Relaxed structures from a DFT study of Be on In's site in ZnInGaO4 (R3m)

They can include metastable forms and reference structures, such as a clean host or a free molecule. Learned potentials proposed many of the starting structures, and made any amorphous part.

A periodic cell (BeGa9In8O36Zn9, charge -1), relaxed in r2SCAN:
63
Lattice="-4.966 -8.6013 0 4.966 -8.6013 0 -1.6553 -4.7785 8.5883" pbc="T T T"
Zn 0.001 -17.204 0.025
Zn -1.654 -14.34 0.006
Zn 1.659 -8.601 0.007
O 0.019 -15.272 0.54
O -1.634 -12.411 0.531
O -3.29 -9.569 0.534
O -0.002 -9.583 0.531
O 3.304 -9.585 0.54
O -1.647 -6.674 0.524
O 1.636 -6.679 0.545
O -0.011 -3.839 0.523
O 1.639 -12.414 0.584
O 0.003 -17.204 2.413
O -1.671 -14.335 2.445
O -3.319 -11.5 2.439
O -1.632 -8.576 2.441
O 1.648 -8.586 2.442
O 1.685 -14.335 2.471
Ga -1.654 -12.427 2.521
O 0.001 -11.468 2.536
O 3.326 -11.494 2.473
Ga -3.306 -9.558 2.529
Ga 0.004 -9.555 2.521
Ga -1.653 -6.685 2.518
Ga 1.655 -6.689 2.523
O -0.001 -5.733 2.541
Ga -0.002 -3.826 2.517
Ga 0.01 -15.295 2.551
Ga 1.662 -12.427 2.551
Ga 3.319 -9.563 2.551
O 0.003 -15.179 4.422
O -3.206 -9.618 4.396
O 3.214 -9.615 4.421
O -3.293 -15.303 4.493
O -4.965 -12.406 4.498
O -1.668 -12.437 4.464
O 1.673 -12.434 4.488
O 0.006 -9.539 4.464
O -1.67 -6.7 4.499
In -1.602 -14.384 5.527
In 1.605 -14.386 5.546
In 0.002 -11.468 5.51
In -3.332 -11.398 5.518
In 3.331 -11.399 5.546
In -1.726 -8.621 5.516
In 1.724 -8.622 5.53
In -0.003 -5.731 5.555
Be -0.004 -17.199 6.291
O -1.414 -16.385 6.577
O -3.294 -13.367 6.589
O -0.006 -13.367 6.626
O -1.65 -10.515 6.591
O 1.643 -10.513 6.626
O -4.959 -10.227 6.587
O -3.554 -7.793 6.586
O -0.003 -7.665 6.59
O -1.671 -4.769 6.616
Zn -1.647 -16.252 8.545
Zn -1.652 -10.515 8.54
Zn 0.005 -19.093 8.569
Zn 1.64 -16.263 8.568
Zn -3.301 -13.375 8.569
Zn 0 -7.656 8.571

A periodic cell (BeGa9In8O36Zn9, charge +1), relaxed in r2SCAN:
63
Lattice="-4.966 -8.6013 0 4.966 -8.6013 0 -1.6553 -4.7785 8.5883" pbc="T T T"
Zn -1.698 -8.571 0.02
Zn -0.007 -5.733 0.005
Zn 0.069 -11.471 0.064
Zn -1.623 -2.865 0.055
O 0.016 -15.222 0.262
O 0.006 -9.529 0.537
O 1.686 -12.462 0.6
O -1.633 -12.42 0.552
O -3.346 -9.557 0.577
O 3.294 -9.503 0.588
O 1.712 -6.68 0.551
O -1.722 -6.629 0.57
O 0.069 -3.835 0.587
Ga 0.002 -15.252 2.101
O -0.021 -17.054 2.487
Ga -1.642 -12.396 2.515
O 0.022 -11.455 2.484
O 3.318 -11.47 2.489
Ga -0.022 -9.537 2.512
Ga 3.329 -9.53 2.533
O -1.683 -8.588 2.484
Ga -1.685 -6.676 2.541
Ga 1.691 -6.677 2.515
O 0.015 -5.76 2.49
Ga 0.032 -3.825 2.527
O -1.546 -14.353 2.607
Ga 1.658 -12.45 2.564
O -3.285 -11.416 2.576
Ga -3.354 -9.497 2.565
O 1.652 -8.593 2.605
O 1.534 -14.397 2.673
O -1.501 -18.178 4.457
O -3.246 -15.241 4.471
O 1.65 -12.473 4.5
O -4.949 -12.444 4.462
O -1.654 -12.402 4.465
O -0.075 -9.553 4.451
O -3.536 -9.415 4.514
O -1.646 -6.671 4.468
Be -0.07 -17.744 5.261
In 1.686 -8.62 5.359
In -0.011 -11.452 5.511
In 3.322 -11.473 5.515
In -3.33 -11.407 5.492
In 0.014 -5.741 5.547
In -1.718 -14.244 5.561
In -1.692 -8.58 5.583
O -0.436 -16.164 5.67
In 1.729 -14.361 5.67
O -4.983 -10.326 6.43
O -0.013 -13.415 6.544
O 1.648 -10.476 6.49
O -1.655 -16.228 6.598
O -3.333 -13.31 6.632
O -1.672 -10.525 6.607
O 0.13 -7.655 6.563
O -1.591 -4.717 6.594
O -2.941 -7.457 6.78
Zn -4.899 -10.417 8.349
Zn 1.601 -10.436 8.417
Zn 0.004 -13.371 8.544
Zn 0.005 -7.626 8.521
Zn -1.665 -4.832 8.519

A periodic cell (BeGa9In8O36Zn9, charge +3), relaxed in r2SCAN:
63
Lattice="-4.966 -8.6013 0 4.966 -8.6013 0 -1.6553 -4.7785 8.5883" pbc="T T T"
Zn -0.02 -5.741 0.017
Zn -1.701 -8.558 0.058
Zn 0.046 -11.466 0.16
Zn 3.288 -11.447 0.176
O 0.016 -15.218 0.274
O -1.65 -12.423 0.529
O 0.026 -9.505 0.51
O 1.698 -6.686 0.548
O -0.005 -3.813 0.532
O 1.673 -12.501 0.608
O -3.348 -9.567 0.551
O 3.293 -9.51 0.558
O -1.735 -6.621 0.606
Ga 0.008 -15.24 2.114
O 0.002 -11.451 2.429
O 0.004 -17.052 2.48
Ga -1.654 -12.409 2.509
O -3.307 -11.45 2.546
O 3.326 -11.428 2.49
Ga -3.351 -9.525 2.521
Ga -0.014 -9.533 2.482
Ga 3.356 -9.498 2.54
O -1.686 -8.594 2.487
Ga 1.699 -6.681 2.522
O 0.014 -5.766 2.521
Ga 0.013 -3.829 2.527
O -1.555 -14.359 2.619
Ga 1.655 -12.409 2.552
Ga -1.69 -6.687 2.553
O 1.671 -8.594 2.658
O 1.52 -14.376 2.795
O -0.08 -9.573 4.416
O -1.431 -18.083 4.502
O -3.214 -15.26 4.542
O -4.978 -12.463 4.473
O -1.643 -12.392 4.465
O 1.665 -12.311 4.464
O -3.498 -9.48 4.495
O -1.695 -6.729 4.527
Be 0.014 -17.923 5.237
In 1.646 -8.638 5.296
In 1.733 -14.195 5.434
In -3.319 -11.467 5.482
In 3.332 -11.45 5.548
In -0.019 -11.411 5.529
In -1.704 -8.644 5.488
In -1.749 -14.181 5.615
In 0.002 -5.751 5.569
O 0.042 -16.332 5.863
O -4.941 -10.398 6.433
O 0.032 -13.411 6.473
O 1.666 -10.418 6.487
O 0.01 -7.691 6.545
O -1.18 -16.066 6.631
O 1.322 -16.076 6.621
O -1.703 -10.488 6.604
O -1.656 -4.766 6.58
O -3.358 -13.324 6.662
Zn -4.898 -10.452 8.356
Zn 1.593 -10.442 8.424
Zn 0.02 -13.36 8.497
Zn -0.003 -7.64 8.529
Zn -1.659 -4.808 8.524

A periodic cell (BeGa9In8O36Zn9, charge +2, atomic moments summing to 0.9 μB), relaxed in r2SCAN:
63
Lattice="-4.966 -8.6013 0 4.966 -8.6013 0 -1.6553 -4.7785 8.5883" pbc="T T T"
Zn -1.702 -8.557 0.038
Zn -0.007 -5.739 0.007
Zn 0.057 -11.463 0.127
Zn -1.633 -2.849 0.081
O 0.023 -15.215 0.264
O -1.639 -12.421 0.54
O 0.009 -9.517 0.524
O 1.71 -6.682 0.547
O 1.683 -12.467 0.597
O -3.347 -9.557 0.57
O 3.3 -9.506 0.573
O -1.723 -6.62 0.587
O 0.039 -3.823 0.556
Ga 0.009 -15.245 2.105
O -0.014 -17.051 2.485
Ga -1.648 -12.402 2.513
O 0.013 -11.45 2.459
O 3.321 -11.453 2.487
Ga -3.354 -9.508 2.548
Ga -0.019 -9.53 2.507
Ga 3.338 -9.519 2.535
O -1.685 -8.589 2.485
Ga -1.685 -6.678 2.546
Ga 1.7 -6.678 2.516
O 0.021 -5.761 2.505
Ga 0.021 -3.827 2.521
O -1.547 -14.353 2.608
Ga 1.659 -12.431 2.559
O -3.295 -11.433 2.562
O 1.66 -8.591 2.62
O 1.532 -14.386 2.718
O -0.075 -9.553 4.443
O -1.476 -18.145 4.473
O -3.221 -15.25 4.503
O -4.963 -12.451 4.462
O -1.65 -12.392 4.465
O 1.652 -12.414 4.489
O -3.523 -9.444 4.505
O -1.663 -6.693 4.492
Be -0.028 -17.832 5.257
In 1.675 -8.626 5.344
In 3.325 -11.471 5.528
In -3.33 -11.428 5.483
In -0.011 -11.433 5.517
In 0.007 -5.741 5.545
In 1.724 -14.297 5.573
In -1.747 -14.198 5.601
In -1.707 -8.603 5.55
O -0.274 -16.256 5.766
O -4.969 -10.367 6.431
O -0.005 -13.428 6.519
O 1.657 -10.454 6.488
O -1.491 -16.184 6.577
O -3.358 -13.308 6.647
O -1.684 -10.512 6.603
O 0.073 -7.664 6.559
O -1.625 -4.751 6.591
O -3.179 -7.495 6.715
Zn -4.889 -10.421 8.351
Zn 1.603 -10.44 8.42
Zn 0.011 -13.367 8.536
Zn 0.011 -7.626 8.533
Zn -1.656 -4.81 8.527

A periodic cell (BeGa9In8O36Zn9, charge +3), relaxed in r2SCAN:
63
Lattice="-4.966 -8.6013 0 4.966 -8.6013 0 -1.6553 -4.7785 8.5883" pbc="T T T"
Zn -0.017 -5.694 0.038
Zn 1.599 -2.832 0.022
Zn 1.613 -14.327 0.179
Zn -0.012 -11.457 0.322
O 3.249 -9.587 0.346
O -1.686 -12.44 0.535
O -3.306 -9.513 0.542
O 0.004 -9.519 0.549
O -0.062 -15.266 0.596
O 1.677 -12.391 0.586
O -1.676 -6.656 0.568
O 1.665 -6.714 0.596
O -0.085 -3.766 0.604
Ga 3.291 -9.568 2.202
O -0.093 -17.242 2.438
O -0.016 -11.45 2.441
O 1.624 -14.342 2.532
Ga -1.701 -12.383 2.515
O -3.342 -11.414 2.51
Ga -3.343 -9.508 2.523
Ga -0.021 -9.53 2.533
O -1.664 -8.577 2.535
O 0.036 -5.711 2.541
Ga -0.028 -15.335 2.574
Ga 1.638 -12.416 2.573
Ga -1.642 -6.67 2.558
Ga 1.667 -6.704 2.551
Ga -0.025 -3.777 2.56
O -1.653 -14.311 2.708
O 3.264 -11.357 2.737
O 1.726 -8.659 2.694
O -1.682 -12.276 4.437
O -4.967 -12.366 4.524
O 1.542 -12.446 4.492
O -0.076 -9.596 4.467
O -3.447 -9.378 4.497
O -1.625 -6.64 4.507
O 0.018 -15.511 4.556
O -3.268 -15.352 4.572
O -1.466 -17.99 4.922
Be 0.64 -16.847 5.267
In -1.639 -14.217 5.273
In 3.211 -11.554 5.447
In -3.328 -11.354 5.487
In -1.655 -8.567 5.535
In 1.502 -8.648 5.463
In 1.65 -14.331 5.567
In -0.072 -11.454 5.607
In 0.024 -5.698 5.604
O -0.631 -17.675 6.092
O -0.087 -13.426 6.524
O -3.391 -7.689 6.473
O -0.177 -18.967 6.644
O -3.259 -13.317 6.555
O -1.718 -10.456 6.638
O 1.632 -10.496 6.564
O 0.015 -7.643 6.633
O -1.669 -4.746 6.606
Zn -3.346 -7.704 8.406
Zn -3.319 -13.335 8.537
Zn -0.063 -13.344 8.465
Zn 1.633 -10.519 8.536
Zn -1.639 -21.942 8.561

A periodic cell (BeGa9In8O36Zn9, charge +3), relaxed in r2SCAN:
63
Lattice="-4.966 -8.6013 0 4.966 -8.6013 0 -1.6553 -4.7785 8.5883" pbc="T T T"
Zn -1.656 -8.537 0.033
Zn -0.007 -5.712 0.041
Zn 3.273 -11.466 0.205
O -0.007 -15.238 0.307
O 0.013 -9.553 0.493
O -3.35 -9.517 0.48
O 3.312 -9.538 0.542
O 1.638 -12.466 0.598
O -1.692 -12.429 0.61
O 1.674 -6.699 0.553
O -1.727 -6.603 0.606
O 0.019 -3.763 0.552
Ga -0.009 -15.251 2.144
Ga -3.34 -9.451 2.377
O 0.004 -17.073 2.525
Ga 1.618 -12.403 2.541
O -0.022 -11.45 2.492
O 3.304 -11.424 2.499
Ga 0 -9.548 2.478
O -1.668 -8.587 2.464
Ga 1.685 -6.673 2.529
O 0.024 -5.691 2.494
O -1.556 -14.364 2.645
Ga -1.661 -12.396 2.577
Ga 3.335 -9.499 2.576
O 1.666 -8.591 2.566
Ga -1.652 -6.667 2.551
Ga 0.021 -3.763 2.556
O -3.303 -11.317 2.658
O 1.529 -14.393 2.785
O -0.023 -9.566 4.439
O -1.546 -18.092 4.536
O -3.282 -15.247 4.5
O -4.973 -12.375 4.499
O -1.707 -12.423 4.527
O 1.643 -12.348 4.455
O -1.603 -6.71 4.495
O -3.347 -9.259 4.566
O 0.784 -16.818 5.191
In 1.749 -14.246 5.385
In 1.657 -8.6 5.428
In -0.04 -11.474 5.52
In 3.281 -11.444 5.527
In 0.03 -5.681 5.546
In -3.374 -11.403 5.571
In -1.475 -8.586 5.606
In -1.755 -14.326 5.675
Be -0.641 -17.559 5.802
O -3.426 -7.697 6.367
O -1.51 -16.367 6.518
O 0.041 -13.538 6.463
O 1.598 -10.484 6.538
O -5.055 -10.304 6.504
O -1.667 -4.768 6.54
O -1.703 -10.474 6.615
O 0.086 -7.599 6.609
O -3.343 -13.301 6.661
Zn -4.929 -10.455 8.42
Zn 0.013 -13.384 8.519
Zn 3.273 -13.398 8.469
Zn 1.569 -10.44 8.468
Zn -1.67 -16.271 8.551
Zn -4.94 -16.215 8.567

A periodic cell (BeGa9In8O36Zn9, charge -1), relaxed in r2SCAN:
63
Lattice="-4.966 -8.6013 0 4.966 -8.6013 0 -1.6553 -4.7785 8.5883" pbc="T T T"
Zn -4.962 -8.605 0.03
Zn -1.642 -8.581 0.004
O -1.614 -12.417 0.543
O -3.283 -9.565 0.549
O 0.015 -9.573 0.532
O 3.294 -9.588 0.543
O -0.029 -3.808 0.521
O 0.001 -15.283 0.593
O 1.64 -12.459 0.599
O -1.665 -6.659 0.572
O 1.674 -6.652 0.557
O 0.004 -17.232 2.432
O -3.31 -11.503 2.445
Ga -1.64 -12.415 2.524
Ga 1.65 -12.432 2.55
O 0.007 -11.453 2.53
O 3.312 -11.497 2.495
Ga -3.294 -9.568 2.542
Ga 3.306 -9.573 2.548
Ga 0.01 -9.542 2.522
O -1.628 -8.574 2.459
O 1.651 -8.569 2.454
Ga -1.659 -6.68 2.538
Ga 1.667 -6.673 2.532
O 0.005 -5.735 2.501
Ga -0.006 -3.826 2.513
Ga 0.003 -15.344 2.589
O 1.636 -14.354 2.601
O -1.627 -14.336 2.563
O -3.205 -9.592 4.412
O 3.228 -9.574 4.425
O -3.304 -15.275 4.493
O -4.958 -12.442 4.462
O -1.657 -12.395 4.476
O 1.663 -12.401 4.493
O 0.01 -9.52 4.465
O -1.65 -6.681 4.503
O -0.005 -15.403 4.562
In -1.659 -14.287 5.535
In 1.663 -14.297 5.545
In 0.002 -11.418 5.54
In 3.36 -11.382 5.548
In -1.714 -8.594 5.531
In 1.725 -8.589 5.529
In -3.355 -11.381 5.551
In 0.002 -5.716 5.592
Be -0.004 -16.531 5.812
O -1.446 -16.252 6.56
O -3.297 -13.362 6.619
O -0.001 -13.34 6.604
O -4.968 -10.534 6.621
O -1.649 -10.48 6.62
O 1.653 -10.477 6.619
O -3.529 -7.665 6.557
O 0.007 -7.65 6.608
O -1.664 -4.769 6.63
Zn -0.016 -19.12 8.529
Zn -1.608 -16.255 8.528
Zn 1.6 -16.271 8.538
Zn -3.279 -19.108 8.572
Zn 0.014 -13.359 8.587
Zn -1.658 -10.504 8.58
Zn 0.006 -7.654 8.584

A periodic cell (BeGa9In8O36Zn9, charge -1), relaxed in r2SCAN:
63
Lattice="-4.966 -8.6013 0 4.966 -8.6013 0 -1.6553 -4.7785 8.5883" pbc="T T T"
O -0.008 -15.271 0.548
O -3.291 -9.57 0.533
O 3.288 -9.562 0.55
O 1.67 -6.7 0.541
O -1.666 -12.434 0.59
O 1.657 -12.427 0.605
O 0.002 -9.545 0.59
O -1.667 -6.699 0.574
O 0 -3.811 0.574
O 0.009 -17.208 2.381
Ga 0.002 -15.304 2.51
O -1.639 -14.343 2.548
Ga -1.657 -12.426 2.548
O -3.303 -11.451 2.549
O -0.003 -11.467 2.547
Ga -3.313 -9.556 2.507
Ga 0 -9.556 2.548
Ga 3.322 -9.552 2.511
O -1.667 -8.617 2.548
O 1.669 -8.612 2.55
Ga -1.658 -6.692 2.527
Ga 1.659 -6.692 2.521
O 0.007 -5.739 2.456
Ga 0 -3.82 2.526
O 1.637 -14.342 2.567
Ga 1.656 -12.425 2.552
O 3.307 -11.449 2.566
O -1.418 -18.018 4.469
O -0.004 -15.569 4.469
O -3.331 -15.28 4.453
O -4.961 -12.455 4.453
O -1.668 -12.434 4.496
O 1.67 -12.433 4.501
O 0.001 -9.543 4.496
O -3.536 -9.428 4.467
O -1.627 -6.68 4.454
Be 0.009 -17.208 4.746
In -1.642 -14.406 5.549
In 1.642 -14.405 5.546
In -0.002 -11.468 5.539
In 3.365 -11.423 5.547
In 1.722 -8.577 5.549
In -3.36 -11.423 5.552
In -1.719 -8.582 5.553
In 0 -5.735 5.576
O -3.302 -13.371 6.597
O -0.004 -13.396 6.574
O -4.965 -10.63 6.633
O -1.668 -10.505 6.595
O 1.666 -10.5 6.573
O -0.002 -7.657 6.597
O -3.205 -7.585 6.635
O -1.663 -4.773 6.601
O -1.788 -16.17 6.66
Zn -0.004 -19.094 8.525
Zn -1.647 -16.253 8.549
Zn 1.634 -16.255 8.526
Zn -3.303 -13.381 8.545
Zn -0.006 -13.398 8.548
Zn 1.667 -10.5 8.547
Zn 0.003 -7.653 8.545
Zn -1.668 -10.508 8.582
Zn -1.659 -4.778 8.557

A periodic cell (BeGa25In24O100Zn25, charge -1), relaxed in r2SCAN:
175
Lattice="-8.2766 -4.7785 8.5883 0 9.557 8.5883 -8.2766 4.7785 -8.5883" pbc="T T T"
Zn -8.276 4.779 -8.555
O -8.275 4.778 -6.156
Ga -9.929 3.823 -6.044
Ga -6.621 3.823 -6.047
Ga -8.275 6.688 -6.044
O -10.029 3.767 -4.176
O -6.52 3.765 -4.178
O -8.276 6.802 -4.176
In -9.901 2.001 -3.052
In -6.651 2.001 -3.054
In -11.495 4.76 -3.054
In -5.057 4.76 -3.054
In -9.87 7.575 -3.054
In -6.683 7.575 -3.052
In -13.226 1.92 -3.034
In -3.326 1.92 -3.035
In -8.276 10.495 -3.034
Be -8.276 4.779 -2.252
O -11.581 2.871 -1.957
O -4.971 2.87 -1.96
O -8.275 3.153 -1.985
O -9.684 5.591 -1.986
O -6.867 5.591 -1.985
O -8.277 8.594 -1.957
Zn -13.233 0.004 0.007
Zn -9.926 0.011 -0.007
Zn -6.625 0.011 -0.008
Zn -3.318 0.003 0.007
Zn -14.89 2.873 0.008
Zn -11.575 2.874 -0.001
Zn -8.275 2.882 -0.017
Zn -4.976 2.873 -0.004
Zn -1.661 2.872 0.007
Zn -13.23 5.733 -0.008
Zn -9.92 5.728 -0.021
Zn -6.632 5.728 -0.018
Zn -3.321 5.733 -0.008
Zn -11.58 8.592 -0.008
Zn -8.276 8.588 -0.001
Zn -4.971 8.592 -0.007
Zn -9.933 11.46 0.008
Zn -6.619 11.459 0.007
O -13.223 1.923 0.547
O -3.328 1.922 0.546
O -8.277 10.491 0.547
O -9.915 1.923 0.566
O -6.636 1.923 0.565
O -11.568 4.788 0.566
O -8.277 4.78 0.605
O -4.983 4.787 0.565
O -9.93 7.625 0.566
O -6.622 7.626 0.566
Ga -11.586 -0.952 2.533
Ga -8.275 -0.953 2.537
Ga -4.963 -0.952 2.533
O -13.219 0.02 2.464
O -9.926 0.006 2.513
O -6.622 0.006 2.514
O -3.33 0.019 2.466
Ga -13.239 1.912 2.526
Ga -9.929 1.912 2.539
Ga -6.622 1.913 2.539
Ga -3.311 1.912 2.526
O -14.869 2.875 2.466
O -11.583 2.869 2.526
O -8.275 2.865 2.548
O -4.967 2.868 2.526
O -1.681 2.875 2.466
Ga -14.893 4.776 2.534
Ga -11.584 4.779 2.539
Ga -4.966 4.779 2.538
Ga -1.657 4.775 2.533
O -13.233 5.733 2.515
O -6.618 5.735 2.548
O -3.316 5.733 2.514
Ga -13.238 7.644 2.537
Ga -9.93 7.643 2.539
Ga -6.62 7.643 2.539
Ga -3.312 7.644 2.537
O -11.581 8.595 2.514
O -8.275 8.598 2.526
O -4.968 8.595 2.513
Ga -11.582 10.511 2.534
Ga -8.275 10.51 2.526
Ga -4.968 10.511 2.533
O -9.924 11.44 2.466
O -6.626 11.439 2.464
Ga -8.275 4.778 2.556
O -9.932 5.735 2.552
O -11.59 -0.952 4.48
O -8.276 -0.953 4.489
O -4.962 -0.952 4.481
O -13.269 1.896 4.496
O -9.943 1.909 4.498
O -6.61 1.91 4.497
O -3.284 1.896 4.495
O -14.897 4.774 4.481
O -11.595 4.769 4.498
O -8.275 4.778 4.506
O -4.958 4.77 4.497
O -1.656 4.774 4.48
O -13.24 7.644 4.489
O -3.312 7.645 4.488
O -9.928 7.658 4.498
O -6.625 7.657 4.497
O -11.582 10.515 4.481
O -8.276 10.543 4.496
O -4.97 10.514 4.48
In -8.275 -2.866 5.569
In -9.954 -0.004 5.561
In -6.599 -0.004 5.561
In -11.611 2.853 5.566
In -8.276 2.862 5.567
In -4.941 2.853 5.565
In -13.257 5.718 5.561
In -9.936 5.737 5.565
In -6.616 5.737 5.567
In -3.296 5.717 5.561
In -14.896 8.601 5.569
In -11.58 8.623 5.561
In -8.276 8.629 5.566
In -4.973 8.623 5.561
In -1.655 8.6 5.569
O -9.938 -1.91 6.621
O -6.614 -1.91 6.622
O -11.651 0.937 6.612
O -8.276 0.948 6.617
O -4.902 0.937 6.613
O -13.29 3.777 6.613
O -9.943 3.817 6.623
O -6.609 3.817 6.623
O -3.263 3.777 6.613
O -14.9 6.683 6.621
O -11.592 6.693 6.616
O -8.276 6.703 6.623
O -4.959 6.694 6.616
O -1.653 6.683 6.622
O -13.237 9.562 6.621
O -9.916 9.622 6.613
O -6.637 9.622 6.612
O -3.314 9.562 6.621
Zn -8.275 0.958 8.588
Zn -9.933 3.821 8.592
Zn -6.617 3.821 8.592
Zn -11.583 6.689 8.587
Zn -8.275 6.693 8.592
Zn -4.967 6.689 8.587
O -8.276 -2.847 9.142
O -9.938 0.019 9.142
O -6.613 0.019 9.142
O -13.228 5.719 9.141
O -3.323 5.718 9.142
O -14.879 8.591 9.142
O -11.566 8.598 9.141
O -4.985 8.598 9.142
O -1.672 8.591 9.142
O -11.589 2.865 9.151
O -8.275 2.872 9.152
O -4.962 2.865 9.151
O -9.927 5.732 9.152
O -6.624 5.732 9.152
O -8.275 8.605 9.151
O -8.275 0.954 11.095
Ga -8.275 2.865 11.124
O -9.932 3.821 11.101
O -6.617 3.821 11.101
Ga -9.932 5.735 11.124
Ga -6.618 5.735 11.124
O -11.586 6.69 11.095
O -8.274 6.692 11.101
O -4.963 6.69 11.095
O -8.276 2.866 13.075
O -9.932 5.734 13.075
O -6.62 5.735 13.075
O -8.275 4.778 15.219

A periodic cell (BeGa25In24O100Zn25, charge +1), relaxed in r2SCAN:
175
Lattice="-8.2766 -4.7785 8.5883 0 9.557 8.5883 -8.2766 4.7785 -8.5883" pbc="T T T"
Ga -8.291 6.697 -6.471
Ga -9.923 3.825 -6.059
O -8.326 4.902 -6.079
Ga -6.697 3.873 -6.009
O -9.805 3.766 -4.11
O -6.882 3.932 -4.054
Be -8.375 4.198 -3.285
In -11.557 4.715 -3.156
In -13.246 1.888 -3.095
In -6.652 1.946 -3.057
In -3.33 1.924 -3.109
In -8.261 10.517 -3.055
In -9.946 1.874 -3.033
In -5.015 4.797 -3.047
In -9.971 7.691 -3.042
O -8.746 5.775 -2.874
In -6.513 7.656 -2.867
O -8.322 3.005 -2.1
O -11.607 2.855 -2.011
O -4.976 2.868 -2.01
O -9.973 5.718 -1.965
O -8.289 8.549 -2.038
O -6.268 5.906 -1.845
Zn -8.257 2.917 -0.128
Zn -9.944 0.011 -0.008
Zn -11.588 2.864 -0.03
Zn -4.947 2.866 -0.032
Zn -6.573 5.743 0.022
Zn -8.271 8.601 -0.014
Zn -9.872 5.716 0.072
O -9.9 1.943 0.504
O -6.622 1.938 0.509
O -11.565 4.785 0.523
O -9.92 7.642 0.527
O -8.266 10.512 0.535
O -13.281 1.928 0.57
O -3.256 1.913 0.568
O -4.912 4.749 0.58
O -8.226 4.78 0.555
O -6.614 7.686 0.562
Ga -4.965 -0.96 2.482
Ga -11.618 -0.937 2.504
Ga -8.281 -0.948 2.485
O -13.303 0 2.535
O -9.946 0.013 2.471
O -6.615 0.01 2.462
Ga -13.265 1.911 2.538
Ga -9.913 1.929 2.481
Ga -6.605 1.92 2.485
Ga -3.271 1.9 2.528
O -4.926 2.841 2.51
O -11.592 2.859 2.457
O -8.254 2.873 2.496
Ga -14.906 4.731 2.542
Ga -11.577 4.767 2.515
Ga -8.247 4.778 2.525
Ga -4.937 4.768 2.528
Ga -1.635 4.77 2.526
O -13.253 5.692 2.506
O -9.916 5.729 2.471
O -6.589 5.74 2.494
O -3.278 5.728 2.526
Ga -13.245 7.613 2.493
Ga -9.928 7.645 2.521
Ga -3.303 7.644 2.517
Ga -6.61 7.657 2.523
O -11.591 8.582 2.462
O -8.28 8.604 2.499
O -4.952 8.621 2.501
Ga -11.587 10.5 2.492
Ga -8.278 10.515 2.52
Ga -4.983 10.541 2.513
O -9.933 11.468 2.469
O -6.647 11.52 2.542
O -3.293 -0.008 2.559
O -15.02 2.787 2.625
O -1.544 2.816 2.653
O -4.964 -0.976 4.426
O -11.641 -0.924 4.445
O -8.276 -0.943 4.425
O -9.916 1.932 4.436
O -6.6 1.912 4.45
O -13.236 7.635 4.446
O -11.589 10.491 4.444
O -3.26 1.907 4.489
O -13.235 1.961 4.461
O -14.89 4.713 4.504
O -11.562 4.777 4.458
O -8.261 4.788 4.466
O -4.951 4.764 4.476
O -1.646 4.777 4.478
O -9.937 7.641 4.464
O -6.616 7.649 4.468
O -3.32 7.65 4.466
O -8.288 10.5 4.472
O -4.998 10.539 4.456
In -8.283 -2.867 5.47
In -9.931 0.018 5.478
In -6.609 0.005 5.494
In -8.262 2.863 5.526
In -13.216 5.744 5.529
In -9.921 5.734 5.546
In -6.613 5.733 5.542
In -3.319 5.753 5.549
In -14.894 8.593 5.499
In -11.589 8.594 5.544
In -8.276 8.597 5.538
In -4.977 8.624 5.535
In -1.662 8.6 5.497
In -11.556 2.865 5.552
In -4.965 2.851 5.551
O -9.947 -1.901 6.505
O -6.618 -1.914 6.513
O -8.254 0.938 6.587
O -4.918 0.917 6.569
O -11.52 0.951 6.584
O -9.901 3.824 6.6
O -6.612 3.814 6.598
O -3.319 3.83 6.612
O -13.149 3.903 6.644
O -14.894 6.693 6.592
O -11.578 6.703 6.606
O -8.268 6.692 6.597
O -4.967 6.708 6.597
O -1.642 6.691 6.593
O -9.938 9.545 6.61
O -13.261 9.554 6.597
O -6.633 9.585 6.594
O -3.306 9.577 6.577
Zn -9.993 -1.868 8.428
Zn -6.567 -1.89 8.438
Zn -4.961 0.925 8.541
Zn -11.583 0.953 8.542
Zn -3.297 9.561 8.533
Zn -8.262 0.926 8.555
Zn -13.218 3.843 8.608
Zn -9.928 3.815 8.566
Zn -6.625 3.808 8.564
Zn -3.319 3.807 8.587
Zn -14.902 6.719 8.568
Zn -11.596 6.707 8.574
Zn -8.28 6.689 8.561
Zn -4.966 6.691 8.563
Zn -1.654 6.687 8.569
Zn -13.289 9.561 8.575
Zn -6.624 9.57 8.559
O -8.288 -2.85 8.865
O -8.278 2.833 9.123
O -4.973 2.827 9.116
O -11.577 2.851 9.143
O -9.943 5.734 9.118
O -6.622 5.725 9.112
O -3.31 5.727 9.114
O -13.262 5.768 9.149
O -11.624 8.632 9.134
O -8.28 8.605 9.115
O -4.946 8.619 9.117
O -1.652 8.611 9.139
O -6.611 -0.059 9.156
O -9.92 -0.044 9.158
O -14.95 8.626 9.166
O -8.256 0.933 11.093
Ga -8.271 2.854 11.084
O -9.921 3.819 11.076
O -6.614 3.807 11.059
Ga -9.936 5.737 11.077
Ga -6.621 5.725 11.072
O -11.592 6.706 11.08
O -8.275 6.691 11.063
O -4.962 6.684 11.052
O -8.273 2.848 13.031
O -9.945 5.733 13.019
O -6.621 5.719 13.016
O -8.281 4.772 15.117
Zn -8.294 4.713 17.051
